Relaxed structures: BP

Shear strain was applied to BP between [001] and [110]. The strain is the decrease of the right angle between them, in hundredths of a radian. Only the atoms relaxed in the strained cells.

BP (F-43m), relaxed in AM05 (ABINIT):
{"group": "F-43m", "cell": {"a": 4.525}, "sites": [["B", "4a", 0, 0, 0], ["P", "4c", 0.25, 0.25, 0.25]]}

BP (F-43m), +1.5% shear strain between [001] and [110], relaxed in r2SCAN (VASP):
{"group": "Cm", "cell": {"a": 5.511, "b": 3.205, "c": 3.205, "beta": 124.69}, "sites": [["B", "2a", 0, 0, 0.9992], ["P", "2a", 0.25, 0.5, 0.2508]]}

BP (F-43m), +1.5% shear strain between [001] and [110], relaxed in PBEsol (VASP):
{"group": "Cm", "cell": {"a": 5.498, "b": 3.197, "c": 3.197, "beta": 124.69}, "sites": [["B", "2a", 0.5, 0.5, 0.0009], ["P", "2a", 0.25, 0, 0.7491]]}

BP (F-43m), +3% shear strain between [001] and [110], relaxed in r2SCAN (VASP):
{"group": "Cm", "cell": {"a": 5.472, "b": 3.205, "c": 3.205, "beta": 124.11}, "sites": [["B", "2a", 0.0001, 0, 0.9985], ["P", "2a", 0.2499, 0.5, 0.2515]]}

BP (F-43m), +3% shear strain between [001] and [110], relaxed in PBEsol (VASP):
{"group": "Cm", "cell": {"a": 5.459, "b": 3.197, "c": 3.197, "beta": 124.11}, "sites": [["B", "2a", 0.4999, 0.5, 0.0019], ["P", "2a", 0.2501, 0, 0.7481]]}

BP (F-43m), +4.5% shear strain between [001] and [110], relaxed in r2SCAN (VASP):
{"group": "Cm", "cell": {"a": 5.433, "b": 3.205, "c": 3.205, "beta": 123.54}, "sites": [["B", "2a", 0.0002, 0, 0.9978], ["P", "2a", 0.2498, 0.5, 0.2522]]}

BP (F-43m), +4.5% shear strain between [001] and [110], relaxed in PBEsol (VASP):
{"group": "Cm", "cell": {"a": 5.42, "b": 3.197, "c": 3.198, "beta": 123.54}, "sites": [["B", "2a", 0.4998, 0.5, 0.0027], ["P", "2a", 0.2502, 0, 0.7473]]}

BP (F-43m), +4.5% shear strain between [001] and [110], relaxed in AM05 (ABINIT):
{"group": "Cm", "cell": {"a": 5.425, "b": 3.2, "c": 3.2, "beta": 123.54}, "sites": [["B", "2a", 0.0002, 0, 0.9972], ["P", "2a", 0.2498, 0.5, 0.2528]]}

BP (F-43m), +4.5% shear strain between [001] and [110], relaxed in rSCAN (GPAW):
{"group": "Cm", "cell": {"a": 5.433, "b": 3.205, "c": 3.205, "beta": 123.54}, "sites": [["B", "2a", 0.4998, 0.5, 0.0022], ["P", "2a", 0.2502, 0, 0.7478]]}
